Relaxed structures: TaRh

In TaRh, every Rh atom was replaced by Co, Cu or Pt. Each began in the structure of TaRh, and the atoms and the lattice relaxed within its symmetry.

TaRh (P21/m), relaxed in BEEF-vdW (VASP):
{"group": "P2_1/m", "cell": {"a": 2.855, "b": 4.618, "c": 4.942, "beta": 95.93}, "sites": [["Rh", "2e", 0.4811, 0.25, 0.8187], ["Ta", "2e", 0.0873, 0.25, 0.3103]]}

TaRh (P21/m), relaxed in r2SCAN+rVV10 (our DFT code):
{"group": "P2_1/m", "cell": {"a": 2.822, "b": 4.57, "c": 4.892, "beta": 96.78}, "sites": [["Rh", "2e", 0.4754, 0.25, 0.8188], ["Ta", "2e", 0.0923, 0.25, 0.3082]]}

TaRh (P21/m), relaxed in optB88-vdW (CP2K):
{"group": "P2_1/m", "cell": {"a": 2.847, "b": 4.607, "c": 4.936, "beta": 96.51}, "sites": [["Rh", "2e", 0.4745, 0.25, 0.8174], ["Ta", "2e", 0.0923, 0.25, 0.3082]]}

TaCo (P21/m), relaxed in r2SCAN (our DFT code):
{"group": "P2_1/m", "cell": {"a": 3.013, "b": 3.939, "c": 4.976, "beta": 107.6}, "sites": [["Co", "2e", 0.411, 0.25, 0.8218], ["Ta", "2e", 0.1414, 0.25, 0.283]]}

TaCo (P21/m), relaxed in r2SCAN+rVV10 (our DFT code):
{"group": "P2_1/m", "cell": {"a": 3.004, "b": 3.93, "c": 4.961, "beta": 107.6}, "sites": [["Co", "2e", 0.411, 0.25, 0.822], ["Ta", "2e", 0.1415, 0.25, 0.2832]]}

TaCo (P21/m), relaxed in HSE06 (our DFT code):
{"group": "P2_1/m", "cell": {"a": 2.966, "b": 3.966, "c": 4.973, "beta": 107.33}, "sites": [["Co", "2e", 0.4111, 0.25, 0.8223], ["Ta", "2e", 0.1417, 0.25, 0.2833]]}

TaCu (started in P21/m), relaxed in PBEsol (our DFT code) (doubtful: it relaxed to a cell whose proportions differ from the given one's by over 8%):
{"group": "Cmcm", "cell": {"a": 2.663, "b": 10.448, "c": 4.185}, "sites": [["Cu", "4c", 0, 0.4369, 0.75], ["Ta", "4c", 0, 0.1697, 0.75]]}

TaCu (P21/m), relaxed in r2SCAN+rVV10 (our DFT code):
{"group": "P2_1/m", "cell": {"a": 2.666, "b": 4.19, "c": 5.407, "beta": 104.24}, "sites": [["Cu", "2e", 0.4373, 0.75, 0.8743], ["Ta", "2e", 0.1698, 0.75, 0.3394]]}

TaCu (P21/m), relaxed in HSE06 (our DFT code):
{"group": "P2_1/m", "cell": {"a": 2.672, "b": 4.207, "c": 5.505, "beta": 103.98}, "sites": [["Cu", "2e", 0.4383, 0.25, 0.876], ["Ta", "2e", 0.1718, 0.25, 0.3437]]}

TaPt (Pmma), relaxed in PBEsol (our DFT code):
{"group": "Pmma", "cell": {"a": 4.615, "b": 2.776, "c": 4.978}, "sites": [["Pt", "2f", 0.25, 0.5, 0.1759], ["Ta", "2e", 0.25, 0, 0.6807]]}

TaPt (Pmma), relaxed in BEEF-vdW (VASP):
{"group": "Pmma", "cell": {"a": 4.679, "b": 2.82, "c": 5.039}, "sites": [["Pt", "2f", 0.25, 0.5, 0.177], ["Ta", "2e", 0.25, 0, 0.6811]]}

TaPt (Pmma), relaxed in r2SCAN+rVV10 (our DFT code):
{"group": "Pmma", "cell": {"a": 4.629, "b": 2.778, "c": 4.987}, "sites": [["Pt", "2f", 0.25, 0.5, 0.1766], ["Ta", "2e", 0.25, 0, 0.6816]]}

TaPt (Pmma), relaxed in HSE06 (our DFT code):
{"group": "Pmma", "cell": {"a": 4.648, "b": 2.774, "c": 4.999}, "sites": [["Pt", "2f", 0.25, 0.5, 0.1775], ["Ta", "2e", 0.25, 0, 0.6836]]}

TaCu (P21/m), held on the lattice of TaRh, relaxed in r2SCAN (our DFT code):
{"group": "P2_1/m", "cell": {"a": 2.831, "b": 4.582, "c": 4.91, "beta": 97.02}, "sites": [["Cu", "2e", 0.4994, 0.25, 0.8407], ["Ta", "2e", 0.0859, 0.25, 0.3189]]}

TaCu (P21/m), held on the lattice of TaRh, relaxed in PBEsol (our DFT code):
{"group": "P2_1/m", "cell": {"a": 2.814, "b": 4.554, "c": 4.875, "beta": 95.92}, "sites": [["Cu", "2e", 0.499, 0.75, 0.1588], ["Ta", "2e", 0.0812, 0.25, 0.3208]]}

TaCu (P21/m), held on the lattice of TaRh, relaxed in r2SCAN+rVV10 (our DFT code):
{"group": "P2_1/m", "cell": {"a": 2.822, "b": 4.57, "c": 4.892, "beta": 96.77}, "sites": [["Cu", "2e", 0.4997, 0.75, 0.1597], ["Ta", "2e", 0.0851, 0.25, 0.3186]]}

TaCu (P21/m), held on the lattice of TaRh, relaxed in HSE06 (our DFT code):
{"group": "P2_1/m", "cell": {"a": 2.825, "b": 4.575, "c": 4.91, "beta": 97.71}, "sites": [["Cu", "2e", 0.4999, 0.75, 0.1595], ["Ta", "2e", 0.086, 0.25, 0.3187]]}
